Trigonal Al5P2As2Bi from first principles

Al5P2As2Bi was built from In5P2As2Sb (R3m; itself made from InAs by substitution) by replacing In by Al, then replacing Sb by Bi.

We optimised the atoms and lattice with plane-wave r2SCAN in our DFT code, keeping the symmetry. For comparison we relaxed it with PBEsol (our DFT code), the machine-learned potential PET-OMat-S and rVV10 (VASP).

Computing times, on virtual CPUs of a shared AMD EPYC server
Method | k-points | One run
r2SCAN (our DFT code) | 9×9×9 | 2.4 min on 1 CPU
PBEsol (our DFT code) | 9×9×9 | 87 s on 1 CPU
rVV10 (VASP) | 9×9×9 | not given
r2SCAN-L (VASP) | 9×9×9 | not given
r2SCAN+D3(BJ)-ATM (our DFT code) | 9×9×9 | 92 s on 1 CPU
HSE06 (our DFT code) | 9×9×9 | 58 s on 16 CPUs
HSEsol (our DFT code) | 9×9×9 | 61 s on 16 CPUs
PET-OMat-S | n/a | under 1 s on 1 CPU
One run is the wall time to compute the 10-atom cell from scratch, at fixed geometry with those k-points, plus any analysis of its bands, orbitals and charges, which differs between methods.

The formation energy's elemental references include orthorhombic P. The density of states is a broadened average over interpolated bands, and can be 20% or more from the value at the Fermi level itself.

The crystal is trigonal (R3m). Its primitive cell in extended XYZ format, in Å:
10
Lattice="2.0208 3.5002 0 -2.0208 3.5002 0 0 -2.3334 16.6084" pbc="T T T"
P 0 0 0.211
P 0 4.667 6.57
As 0 2.333 3.383
As 0 0 9.75
Al 0 2.333 0.923
Al 0 4.667 4.193
Al 0 0 7.284
Al 0 2.333 10.551
Al 0 4.667 14.453
Bi 0 2.333 13.267

Property | r2SCAN | PBEsol | PET-OMat-S | rVV10
Formation energy (eV/atom) | −0.481 | −0.322 | −0.359 | −0.378
Volume per atom (Å³) | 23.50 | 23.34 | 24.03 | 24.43
Bulk modulus (GPa) | n/a | n/a | 63 | n/a
Density of states at E_F (states/eV per atom) | 0.05 | 0.09 | n/a | 0.08
Shear modulus (GPa) | n/a | n/a | 34 | n/a
Debye temperature from elasticity (K) | n/a | n/a | 343 | n/a
Highest phonon at Γ (cm⁻¹) | 441 | 427 | 430 | n/a

It has no band gap in r2SCAN, and the states at the Fermi level are mainly Al p and Bi p.

At 0 K, r2SCAN finds no imaginary vibration at the zone centre.